Relaxed structures: ZrWTi3C5

In ZrWTi3C5, one Zr atom in 4 was replaced by Nb or Lu. All runs used one cell of 40 atoms, in which the atoms and the lattice relaxed.

ZrWTi3C5 (R3m), relaxed in r2SCAN+rVV10:
{"group": "R3m", "cell": {"a": 3.111, "c": 38.212}, "sites": [["C", "3a", 0, 0, 0.1998], ["C", "3a", 0, 0, 0.4038], ["C", "3a", 0, 0, 0.5981], ["C", "3a", 0, 0, 0.802], ["C", "3a", 0, 0, 0.9963], ["Ti", "3a", 0, 0, 0.1022], ["Ti", "3a", 0, 0, 0.2975], ["Ti", "3a", 0, 0, 0.8996], ["W", "3a", 0, 0, 0.5009], ["Zr", "3a", 0, 0, 0.6998]]}

ZrWTi3C5 (R3m), relaxed in HSE06:
{"group": "R3m", "cell": {"a": 3.099, "c": 38.088}, "sites": [["C", "3a", 0, 0, 0.2], ["C", "3a", 0, 0, 0.4038], ["C", "3a", 0, 0, 0.5981], ["C", "3a", 0, 0, 0.8018], ["C", "3a", 0, 0, 0.9963], ["Ti", "3a", 0, 0, 0.1022], ["Ti", "3a", 0, 0, 0.2976], ["Ti", "3a", 0, 0, 0.8996], ["W", "3a", 0, 0, 0.5009], ["Zr", "3a", 0, 0, 0.6998]]}

Nb substituting for Zr in ZrWTi3C5 (R3m), 1 in 4, relaxed in r2SCAN:
{"group": "R3m", "cell": {"a": 6.216, "c": 38.156}, "sites": [["C", "3a", 0, 0, 0.0984], ["C", "3a", 0, 0, 0.3017], ["C", "3a", 0, 0, 0.4965], ["C", "3a", 0, 0, 0.6999], ["C", "3a", 0, 0, 0.9037], ["C", "9b", 0.0001, 0.5, 0.6998], ["C", "9b", 0.0007, 0.5003, 0.3017], ["C", "9b", 0.006, 0.503, 0.9029], ["C", "9b", 0.167, 0.3339, 0.4317], ["C", "9b", 0.1698, 0.3396, 0.8305], ["Nb", "3a", 0, 0, 0.1993], ["Ti", "3a", 0, 0, 0.3999], ["Ti", "3a", 0, 0, 0.6016], ["Ti", "3a", 0, 0, 0.7981], ["Ti", "9b", 0.0004, 0.5002, 0.3998], ["Ti", "9b", 0.0005, 0.5002, 0.7979], ["Ti", "9b", 0.1672, 0.3343, 0.9352], ["W", "3a", 0, 0, 0.0007], ["W", "9b", 0.1668, 0.3337, 0.334], ["Zr", "9b", 0.0001, 0.5001, 0.1998]]}

Nb substituting for Zr in ZrWTi3C5 (R3m), 1 in 4, relaxed in r2SCAN+rVV10:
{"group": "R3m", "cell": {"a": 6.207, "c": 38.086}, "sites": [["C", "3a", 0, 0, 0.0036], ["C", "3a", 0, 0, 0.1984], ["C", "3a", 0, 0, 0.4016], ["C", "3a", 0, 0, 0.5963], ["C", "3a", 0, 0, 0.8001], ["C", "9b", 0.0006, 0.5003, 0.4016], ["C", "9b", 0.0062, 0.5031, 0.0029], ["C", "9b", 0.1667, 0.3334, 0.1335], ["C", "9b", 0.167, 0.334, 0.5317], ["C", "9b", 0.1696, 0.3393, 0.9304], ["Nb", "3a", 0, 0, 0.3007], ["Ti", "3a", 0, 0, 0.1001], ["Ti", "3a", 0, 0, 0.7019], ["Ti", "3a", 0, 0, 0.8984], ["Ti", "9b", 0.0009, 0.5005, 0.8981], ["Ti", "9b", 0.1669, 0.3338, 0.4335], ["Ti", "9b", 0.1669, 0.3338, 0.0355], ["W", "3a", 0, 0, 0.4993], ["W", "9b", 0.0002, 0.5001, 0.4993], ["Zr", "9b", 0.1667, 0.3335, 0.6335]]}

Nb substituting for Zr in ZrWTi3C5 (R3m), 1 in 4, relaxed in HSE06:
{"group": "R3m", "cell": {"a": 6.182, "c": 37.963}, "sites": [["C", "3a", 0, 0, 0.0984], ["C", "3a", 0, 0, 0.3014], ["C", "3a", 0, 0, 0.4964], ["C", "3a", 0, 0, 0.7001], ["C", "3a", 0, 0, 0.9037], ["C", "9b", 0.0001, 0.5, 0.7], ["C", "9b", 0.0007, 0.5004, 0.3015], ["C", "9b", 0.0061, 0.503, 0.903], ["C", "9b", 0.167, 0.334, 0.4318], ["C", "9b", 0.1698, 0.3397, 0.8304], ["Nb", "3a", 0, 0, 0.1993], ["Ti", "3a", 0, 0, 0.3999], ["Ti", "3a", 0, 0, 0.6015], ["Ti", "3a", 0, 0, 0.7982], ["Ti", "9b", 0.0005, 0.5002, 0.7979], ["Ti", "9b", 0.0005, 0.5003, 0.3998], ["Ti", "9b", 0.1672, 0.3344, 0.9352], ["W", "3a", 0, 0, 0.0007], ["W", "9b", 0.1667, 0.3334, 0.334], ["Zr", "9b", 0.0001, 0.5001, 0.1998]]}

Lu substituting for Zr in ZrWTi3C5 (R3m), 1 in 4, relaxed in r2SCAN:
{"group": "R3m", "cell": {"a": 6.236, "c": 38.36}, "sites": [["C", "3a", 0, 0, 0.098], ["C", "3a", 0, 0, 0.3021], ["C", "3a", 0, 0, 0.4963], ["C", "3a", 0, 0, 0.6997], ["C", "3a", 0, 0, 0.9038], ["C", "9b", 0.0001, 0.5, 0.6998], ["C", "9b", 0.0005, 0.5003, 0.0978], ["C", "9b", 0.0035, 0.5018, 0.4957], ["C", "9b", 0.1669, 0.3339, 0.6356], ["C", "9b", 0.1684, 0.3368, 0.2377], ["Lu", "3a", 0, 0, 0.1999], ["Ti", "3a", 0, 0, 0.3996], ["Ti", "3a", 0, 0, 0.6023], ["Ti", "3a", 0, 0, 0.7975], ["Ti", "9b", 0.0004, 0.5002, 0.7975], ["Ti", "9b", 0.1667, 0.3334, 0.7329], ["Ti", "9b", 0.1668, 0.3336, 0.9355], ["W", "3a", 0, 0, 0.001], ["W", "9b", 0.001, 0.5005, 0.001], ["Zr", "9b", 0.1667, 0.3335, 0.533]]}

Lu substituting for Zr in ZrWTi3C5 (R3m), 1 in 4, relaxed in PBEsol:
{"group": "R3m", "cell": {"a": 6.189, "c": 38.084}, "sites": [["C", "3a", 0, 0, 0.098], ["C", "3a", 0, 0, 0.302], ["C", "3a", 0, 0, 0.4961], ["C", "3a", 0, 0, 0.7], ["C", "3a", 0, 0, 0.9039], ["C", "9b", 0, 0.5, 0.7], ["C", "9b", 0.0004, 0.5002, 0.0979], ["C", "9b", 0.0031, 0.5015, 0.4956], ["C", "9b", 0.1669, 0.3338, 0.6353], ["C", "9b", 0.1682, 0.3364, 0.2377], ["Lu", "3a", 0, 0, 0.1999], ["Ti", "3a", 0, 0, 0.3997], ["Ti", "3a", 0, 0, 0.6023], ["Ti", "3a", 0, 0, 0.7974], ["Ti", "9b", 0.0002, 0.5001, 0.7975], ["Ti", "9b", 0.1667, 0.3335, 0.733], ["Ti", "9b", 0.1667, 0.3335, 0.9355], ["W", "3a", 0, 0, 0.001], ["W", "9b", 0.0004, 0.5002, 0.001], ["Zr", "9b", 0.1667, 0.3334, 0.533]]}

Lu substituting for Zr in ZrWTi3C5 (R3m), 1 in 4, relaxed in r2SCAN+rVV10:
{"group": "R3m", "cell": {"a": 6.225, "c": 38.296}, "sites": [["C", "3a", 0, 0, 0.098], ["C", "3a", 0, 0, 0.3021], ["C", "3a", 0, 0, 0.4962], ["C", "3a", 0, 0, 0.6998], ["C", "3a", 0, 0, 0.9039], ["C", "9b", 0, 0.5, 0.6998], ["C", "9b", 0.0005, 0.5003, 0.0978], ["C", "9b", 0.0034, 0.5017, 0.4957], ["C", "9b", 0.1669, 0.3338, 0.6355], ["C", "9b", 0.1683, 0.3366, 0.2377], ["Lu", "3a", 0, 0, 0.1999], ["Ti", "3a", 0, 0, 0.3996], ["Ti", "3a", 0, 0, 0.6023], ["Ti", "3a", 0, 0, 0.7974], ["Ti", "9b", 0.0004, 0.5002, 0.7975], ["Ti", "9b", 0.1667, 0.3334, 0.7329], ["Ti", "9b", 0.1668, 0.3336, 0.9356], ["W", "3a", 0, 0, 0.001], ["W", "9b", 0.0003, 0.5002, 0.001], ["Zr", "9b", 0.1667, 0.3335, 0.533]]}

Lu substituting for Zr in ZrWTi3C5 (R3m), 1 in 4, relaxed in HSE06:
{"group": "R3m", "cell": {"a": 6.205, "c": 38.187}, "sites": [["C", "3a", 0, 0, 0.0038], ["C", "3a", 0, 0, 0.198], ["C", "3a", 0, 0, 0.402], ["C", "3a", 0, 0, 0.5961], ["C", "3a", 0, 0, 0.8], ["C", "9b", 0.0007, 0.5004, 0.1979], ["C", "9b", 0.0046, 0.5023, 0.5954], ["C", "9b", 0.1667, 0.3334, 0.1333], ["C", "9b", 0.1671, 0.3341, 0.7356], ["C", "9b", 0.169, 0.3379, 0.3378], ["Lu", "3a", 0, 0, 0.3001], ["Ti", "3a", 0, 0, 0.1005], ["Ti", "3a", 0, 0, 0.7026], ["Ti", "3a", 0, 0, 0.8976], ["Ti", "9b", 0.0001, 0.5001, 0.8977], ["Ti", "9b", 0.1667, 0.3333, 0.4339], ["Ti", "9b", 0.1668, 0.3337, 0.0359], ["W", "3a", 0, 0, 0.4989], ["W", "9b", 0.1669, 0.3337, 0.8323], ["Zr", "9b", 0.0002, 0.5001, 0.3003]]}
